Crystal record: AuInSe2 (C2)

The starting structure is a calculated one from the Alexandria database (agm003143502).

PBEsol: plane-wave DFT (Quantum ESPRESSO), gave the structure
G0W0@HSE06: many-body GW (VASP), at the PBEsol geometry
Hartree-Fock: Hartree-Fock theory (VASP), at the PBEsol geometry
HSE06: hybrid DFT (VASP), at the PBEsol geometry

Computing times, on virtual CPUs of a shared Intel Xeon server
Method | k-points | One run
PBEsol (Quantum ESPRESSO) | 7×7×5 | 2 min on 2 CPUs
Hartree-Fock (VASP) | 4×4×3 | not given
HSE06 (VASP) | 4×4×3 | not given
G0W0@HSE06 (VASP) | 3×3×2 | not given
evGW0@PBEsol (VASP) | 4×4×3 | not given
One run is the wall time to compute the 4-atom cell from scratch, at fixed geometry with those k-points, plus any analysis of its bands, orbitals and charges, which differs between methods.

The G0W0@HSE06 k-mesh misses a band edge, which was reached by a step of 0.54 eV along the PBEsol bands. Hartree-Fock is exact exchange with no correlation, and so no screening. Hartree-Fock typically makes a semiconductor's gap 5.9 eV too wide.

data_AuInSe2
_symmetry_space_group_name_H-M 'C2'
_symmetry_Int_Tables_number 5
_cell_length_a 6.125
_cell_length_b 6.028
_cell_length_c 5.533
_cell_angle_alpha 90
_cell_angle_beta 91.12
_cell_angle_gamma 90
loop_
_atom_site_label
_atom_site_fract_x
_atom_site_fract_y
_atom_site_fract_z
Se1 0.1876 0.4007 0.2392
In1 0 0.7227 0.5
Au1 0 0.0166 0

In has 4 Se at 2.61 to 2.69 Å; Au has 4 Se at 2.45 to 2.89 Å.

At 0 K, PBEsol finds no imaginary vibration at the zone centre.

Band gap (eV): PBEsol gives 0.86, G0W0@HSE06 gives 1.77, Hartree-Fock gives 7.16, HSE06 gives 1.66
Formation energy (eV/atom): PBEsol gives −0.261
Volume per atom (Å³): PBEsol gives 25.53
Bulk modulus (GPa): PBEsol gives 29
Harmonic-mean hole mass (m_e): PBEsol gives 0.35
Shear modulus (GPa): PBEsol gives 10
Debye temperature from elasticity (K): PBEsol gives 128

In PBEsol the gap is indirect; the valence edge is mainly Se p and Au d. The self-consistent evGW0@PBEsol in the program VASP gives a band gap of 1.51 eV. N12 in the program VASP has no result, as it relaxes the parent to another structure. Local-orbital LDA in the program SIESTA has no result, as it relaxes the parent to another structure.